Sc4Fe7Ge6 (Im-3m)

The starting structure is that of Sc4Ru7Ge6 (Im-3m), with Ru replaced by Fe.

Method
VASP relaxed the atoms and the lattice in PBE, with PBE PAW potentials (Sc_sv, Fe_pv, Ge_d), a 520 eV cutoff, Gaussian smearing of 0.1 eV and 5×5×5 k-points along the computed cell's own vectors. The spins are collinear and spin–orbit coupling is left out, so no moment has an orbital part. An atom's moment is the part within a sphere round it, so the atoms' moments needn't add up to the cell's. In a test, such moments on V to Ni lay typically 0.2 to 0.4 μB from measured ordered moments. In a test, a search of spin orders like the one below ended with antiparallel spins for three in four known antiferromagnets, and with parallel ones for seven in eight ferromagnets.

Computing times, on virtual CPUs of a shared server
Method | k-points | Work | Runs | Total CPU time
PBE (VASP) | 5×5×5 | 1 cell of 17 atoms, relaxed | 4 | 9.1 h
A total includes any relaxation, mostly from another method's geometry, and further runs for band edges, spin states, other properties or references, whose cells and meshes can differ.

The PBE formation energy is against the pure elements, each relaxed by the same method, and has no fitted corrections. In a test on known compounds, such values lay typically 0.05 eV per atom from measured enthalpies, and over 0.18 in one case of ten. It doesn't show whether the crystal is stable against other compounds.

Results
Property | Method and value
Net spin moment of the 17-atom cell | PBE gives 6.90 μB
Formation energy | PBE gives −0.447 eV/atom
Volume | PBE gives 14.68 Å³ per atom

In PBE the state given has antiparallel spins that don't cancel, and no gap or one of under 0.1 eV. Its spins started with sizes of 3 μB on Fe. The crystal was first relaxed from a start with parallel spins, and two other patterns of signs were then tried at that geometry. The first state is the one given. The nearest other had antiparallel spins that don't cancel, with a net moment of 1.35 μB for this cell, and lay 125 meV per atom of Fe above it. An order that wasn't tried may lie lower. The relaxation kept the symmetry of the atoms and their starting spins. Any distortions of under 0.02 Å were then averaged out.

Structure
The crystal is cubic (Im-3m). Its 17-atom cell in JSON:
{"lattice_angstrom": [[-3.966, 3.966, 3.966], [3.966, -3.966, 3.966], [3.966, 3.966, -3.966]], "species": ["Sc", "Sc", "Sc", "Sc", "Fe", "Fe", "Fe", "Fe", "Fe", "Fe", "Fe", "Ge", "Ge", "Ge", "Ge", "Ge", "Ge"], "fractional": [[0.0, 0.0, 0.5], [0.0, 0.5, 0.0], [0.5, 0.0, 0.0], [0.5, 0.5, 0.5], [0.75, 0.25, 0.5], [0.75, 0.5, 0.25], [0.5, 0.25, 0.75], [0.25, 0.5, 0.75], [0.25, 0.75, 0.5], [0.5, 0.75, 0.25], [0.0, 0.0, 0.0], [0.6851, 0.6851, 0.0], [0.3149, 0.0, 0.3149], [0.0, 0.3149, 0.3149], [0.3149, 0.3149, 0.0], [0.6851, 0.0, 0.6851], [0.0, 0.6851, 0.6851]]}

Spin moments in μB, in the same order of atoms:
PBE: −0.16 −0.16 −0.16 −0.16 1.62 1.62 1.62 1.62 1.62 1.62 −1.69 −0.03 −0.03 −0.03 −0.03 −0.03 −0.03